Computed properties of TaNb5V4 (Amm2)

TaNb5V4 was built from Ta3Mo2 (I4/mmm) by replacing Mo by V, then replacing 83.3% of the Ta by Nb in an ordered pattern.

Method
Structure relaxed by PBEsol in a DFT program. Relaxed separately: the hybrid HSE12, the machine-learned potential PET-MAD-S 1.6 and r2SCAN.

Computing times, on virtual CPUs of a shared AMD EPYC server
Method | k-points | One run
PBEsol | 8×8×8 | 1.9 min on 1 CPU
r2SCAN | 8×8×8 | 1.7 min on 1 CPU
HSE12 | 8×8×8 | 1.7 min on 16 CPUs
PET-MAD-S 1.6 | n/a | under 1 s on 1 CPU
One run is the wall time to compute the 10-atom cell from scratch, at fixed geometry with those k-points, plus any analysis of its bands, orbitals and charges, which differs between methods.

PBEsol: This metal's shear constants change too much with the k-mesh or smearing to give. HSE12 tends to make a metal's bands too wide and its moments too large, so a GGA is often nearer to measurement. HSE12 is a refit of the screened hybrid HSE06, with more exact exchange. The density of states is a broadened average over interpolated bands, and can be 20% or more from the value at the Fermi level itself.

Structure
The crystal is orthorhombic (Amm2). Its primitive cell in extended XYZ format, in Å:
10
Lattice="-3.1501 3.1501 0 -3.1414 -3.1414 0 1.5707 1.5707 7.9588" pbc="T T T"
V 0 0 6.386
V -3.146 0.004 6.389
V -1.575 1.575 1.582
V -1.571 -1.571 1.565
Nb 0 0 0.008
Nb -1.575 1.575 7.949
Nb 0 0 3.106
Nb -3.146 0.004 3.102
Nb -1.571 -1.571 4.852
Ta -1.575 1.575 4.856

Properties
Property | PBEsol | HSE12 | PET-MAD-S 1.6 | r2SCAN
Formation energy (eV/atom) | 0.049 | n/a | 0.022 | 0.049
Volume per atom (Å³) | 15.75 | 16.05 | 16.39 | 16.18
Bulk modulus (GPa) | 187 | n/a | 139 | n/a
Density of states within 0.4 eV of E_F (states/eV per atom) | 1.51 | 0.96 | n/a | 1.44

It has no band gap in PBEsol, and the states at the Fermi level are mainly V d and Nb d. It has none in HSE12 either.

Stability
At 0 K, PBEsol finds no imaginary vibration at the zone centre. In PBEsol it is unstable against its elements.